Relaxed structures: MgMn

In MgMn, one Mn atom in 16 was replaced by Cu or Zn. All runs used one cell of 32 atoms, in which the atoms and the lattice relaxed.

MgMn (Pm-3m), spin-polarized, relaxed in r2SCAN (VASP):
{"group": "Pm-3m", "cell": {"a": 3.282}, "sites": [["Mg", "1a", 0, 0, 0], ["Mn", "1b", 0.5, 0.5, 0.5]]}

MgMn (Pm-3m), spin-polarized, relaxed in PBEsol (GPAW):
{"group": "Pm-3m", "cell": {"a": 3.19}, "sites": [["Mg", "1a", 0, 0, 0], ["Mn", "1b", 0.5, 0.5, 0.5]]}

Cu substituting for Mn in MgMn (Pm-3m), 1 in 16, spin-polarized, relaxed in r2SCAN (VASP):
{"group": "Fm-3m", "cell": {"a": 13.099}, "sites": [["Cu", "4a", 0, 0, 0], ["Mg", "32f", 0.1213, 0.1213, 0.1213], ["Mg", "32f", 0.1258, 0.1258, 0.3742], ["Mn", "4b", 0, 0, 0.5], ["Mn", "8c", 0.25, 0.25, 0.25], ["Mn", "24d", 0, 0.25, 0.25], ["Mn", "24e", 0, 0, 0.2553]]}

Cu substituting for Mn in MgMn (Pm-3m), 1 in 16, spin-polarized, relaxed in PBEsol (GPAW):
{"group": "Fm-3m", "cell": {"a": 12.749}, "sites": [["Cu", "4a", 0, 0, 0], ["Mg", "32f", 0.1224, 0.1224, 0.1224], ["Mg", "32f", 0.126, 0.126, 0.374], ["Mn", "4b", 0, 0, 0.5], ["Mn", "8c", 0.25, 0.25, 0.25], ["Mn", "24d", 0, 0.25, 0.25], ["Mn", "24e", 0, 0, 0.2553]]}

Zn substituting for Mn in MgMn (Pm-3m), 1 in 16, spin-polarized, relaxed in r2SCAN (VASP):
{"group": "Fm-3m", "cell": {"a": 13.14}, "sites": [["Mg", "32f", 0.1229, 0.1229, 0.1229], ["Mg", "32f", 0.1256, 0.1256, 0.3744], ["Mn", "4b", 0, 0, 0.5], ["Mn", "8c", 0.25, 0.25, 0.25], ["Mn", "24d", 0, 0.25, 0.25], ["Mn", "24e", 0, 0, 0.2557], ["Zn", "4a", 0, 0, 0]]}

Zn substituting for Mn in MgMn (Pm-3m), 1 in 16, spin-polarized, relaxed in PBEsol (GPAW):
{"group": "Fm-3m", "cell": {"a": 12.784}, "sites": [["Mg", "32f", 0.124, 0.124, 0.124], ["Mg", "32f", 0.1259, 0.1259, 0.3741], ["Mn", "4b", 0, 0, 0.5], ["Mn", "8c", 0.25, 0.25, 0.25], ["Mn", "24d", 0, 0.25, 0.25], ["Mn", "24e", 0, 0, 0.2555], ["Zn", "4a", 0, 0, 0]]}
